Relaxed structures: TaMoSi

In TaMoSi, one Si atom in 9 (6-fold site) was replaced by As or Sb. All runs used one cell of 27 atoms, in which the atoms and the lattice relaxed.

TaMoSi (P-62m), relaxed in HSE06:
{"group": "P-62m", "cell": {"a": 6.894, "c": 3.304}, "sites": [["Mo", "3g", 0, 0.2594, 0.5], ["Si", "1a", 0, 0, 0], ["Si", "2d", "1/3", "2/3", 0.5], ["Ta", "3f", 0, 0.5981, 0]]}

TaMoSi (P-62m), relaxed in HISS:
{"group": "P-62m", "cell": {"a": 6.872, "c": 3.293}, "sites": [["Mo", "3g", 0, 0.2595, 0.5], ["Si", "1a", 0, 0, 0], ["Si", "2d", "1/3", "2/3", 0.5], ["Ta", "3f", 0, 0.5982, 0]]}

As substituting for Si (6-fold site) in TaMoSi (P-62m), 1 in 9, relaxed in r2SCAN:
{"group": "R3m", "cell": {"a": 11.987, "c": 9.968}, "sites": [["As", "3a", 0, 0, 0.9999], ["Mo", "9b", 0.1732, 0.0866, 0.4999], ["Mo", "9b", 0.1733, 0.0867, 0.8318], ["Mo", "9b", 0.1733, 0.0867, 0.1683], ["Si", "3a", 0, 0, 0.3349], ["Si", "3a", 0, 0, 0.6653], ["Si", "18c", 0.0003, 0.3335, 0.5], ["Ta", "9b", 0.062, 0.531, 0.6671], ["Ta", "9b", 0.0659, 0.5329, 0.9998], ["Ta", "9b", 0.0662, 0.5331, 0.3331]]}

As substituting for Si (6-fold site) in TaMoSi (P-62m), 1 in 9, relaxed in PBEsol:
{"group": "R3m", "cell": {"a": 11.949, "c": 9.899}, "sites": [["As", "3a", 0, 0, 0.9999], ["Mo", "9b", 0.1733, 0.0866, 0.5], ["Mo", "9b", 0.1734, 0.0867, 0.832], ["Mo", "9b", 0.1734, 0.0867, 0.1682], ["Si", "3a", 0, 0, 0.3348], ["Si", "3a", 0, 0, 0.6654], ["Si", "18c", 0.0003, 0.3335, 0.5], ["Ta", "9b", 0.0627, 0.5314, 0.6671], ["Ta", "9b", 0.0663, 0.5332, 0.9998], ["Ta", "9b", 0.0666, 0.5333, 0.333]]}

As substituting for Si (6-fold site) in TaMoSi (P-62m), 1 in 9, relaxed in HSE06:
{"group": "R3m", "cell": {"a": 11.953, "c": 9.939}, "sites": [["As", "3a", 0, 0, 0.9999], ["Mo", "9b", 0.1732, 0.0866, 0.832], ["Mo", "9b", 0.1733, 0.0866, 0.1681], ["Mo", "9b", 0.1733, 0.0866, 0.4999], ["Si", "3a", 0, 0, 0.3348], ["Si", "3a", 0, 0, 0.6652], ["Si", "18c", 0.0004, 0.3335, 0.5], ["Ta", "9b", 0.0623, 0.5312, 0.6672], ["Ta", "9b", 0.066, 0.533, 0.9998], ["Ta", "9b", 0.0664, 0.5332, 0.3331]]}

As substituting for Si (6-fold site) in TaMoSi (P-62m), 1 in 9, relaxed in HISS:
{"group": "R3m", "cell": {"a": 11.914, "c": 9.905}, "sites": [["As", "3a", 0, 0, 0.9999], ["Mo", "9b", 0.1732, 0.0866, 0.8321], ["Mo", "9b", 0.1732, 0.0866, 0.1681], ["Mo", "9b", 0.1733, 0.0867, 0.4998], ["Si", "3a", 0, 0, 0.3349], ["Si", "3a", 0, 0, 0.6651], ["Si", "18c", 0.0004, 0.3335, 0.5], ["Ta", "9b", 0.0627, 0.5313, 0.6672], ["Ta", "9b", 0.0662, 0.5331, 0.9998], ["Ta", "9b", 0.0665, 0.5333, 0.3332]]}

Sb substituting for Si (6-fold site) in TaMoSi (P-62m), 1 in 9, relaxed in r2SCAN:
{"group": "R3m", "cell": {"a": 12.041, "c": 10.088}, "sites": [["Mo", "9b", 0.1737, 0.0868, 0.5005], ["Mo", "9b", 0.1773, 0.0886, 0.176], ["Mo", "9b", 0.1783, 0.0891, 0.8232], ["Sb", "3a", 0, 0, 0.9985], ["Si", "3a", 0, 0, 0.3368], ["Si", "3a", 0, 0, 0.6644], ["Si", "18c", 0.0001, 0.3338, 0.1667], ["Ta", "9b", 0.0565, 0.5282, 0.6682], ["Ta", "9b", 0.065, 0.5325, 0.3319], ["Ta", "9b", 0.0655, 0.5328, 0.0003]]}

Sb substituting for Si (6-fold site) in TaMoSi (P-62m), 1 in 9, relaxed in PBEsol:
{"group": "R3m", "cell": {"a": 12.003, "c": 10.015}, "sites": [["Mo", "9b", 0.1738, 0.0869, 0.5005], ["Mo", "9b", 0.1774, 0.0887, 0.1759], ["Mo", "9b", 0.1785, 0.0892, 0.8232], ["Sb", "3a", 0, 0, 0.9985], ["Si", "3a", 0, 0, 0.3367], ["Si", "3a", 0, 0, 0.6645], ["Si", "18c", 0.0002, 0.3338, 0.1667], ["Ta", "9b", 0.0574, 0.5287, 0.6681], ["Ta", "9b", 0.0652, 0.5326, 0.3319], ["Ta", "9b", 0.0661, 0.533, 0.0004]]}

Sb substituting for Si (6-fold site) in TaMoSi (P-62m), 1 in 9, relaxed in HSE06:
{"group": "R3m", "cell": {"a": 12.013, "c": 10.047}, "sites": [["Mo", "9b", 0.1737, 0.0868, 0.5004], ["Mo", "9b", 0.1772, 0.0886, 0.1755], ["Mo", "9b", 0.1782, 0.0891, 0.8238], ["Sb", "3a", 0, 0, 0.9986], ["Si", "3a", 0, 0, 0.3366], ["Si", "3a", 0, 0, 0.6647], ["Si", "18c", 0.0001, 0.3338, 0.1666], ["Ta", "9b", 0.0564, 0.5282, 0.6682], ["Ta", "9b", 0.0657, 0.5328, 0.332], ["Ta", "9b", 0.0658, 0.5329, 0.0001]]}

Sb substituting for Si (6-fold site) in TaMoSi (P-62m), 1 in 9, relaxed in HISS:
{"group": "R3m", "cell": {"a": 11.976, "c": 10.01}, "sites": [["Mo", "9b", 0.1737, 0.0868, 0.5004], ["Mo", "9b", 0.1772, 0.0886, 0.1753], ["Mo", "9b", 0.1781, 0.0891, 0.8241], ["Sb", "3a", 0, 0, 0.9987], ["Si", "3a", 0, 0, 0.3365], ["Si", "3a", 0, 0, 0.6648], ["Si", "18c", 0.0001, 0.3339, 0.1666], ["Ta", "9b", 0.0567, 0.5283, 0.6681], ["Ta", "9b", 0.0659, 0.5329, 0.0001], ["Ta", "9b", 0.066, 0.533, 0.3321]]}
